Relaxed structures: CeO2

One point defect at a time was put into CeO2: O vacancy; Ce vacancy; F interstitial. The perfect cell has 24 atoms. Its lattice was held, and the atoms relaxed.

A neutral F interstitial in CeO2 (Fm-3m), 24-atom cell, spin-polarized, relaxed in PBE (VASP):
{"group": "Fm-3m", "cell": {"a": 10.927}, "sites": [["Ce", "8c", 0.25, 0.25, 0.25], ["Ce", "24e", 0, 0, 0.2477], ["F", "4a", 0, 0, 0], ["O", "32f", 0.1226, 0.1226, 0.3774], ["O", "32f", 0.1307, 0.1307, 0.1307]]}
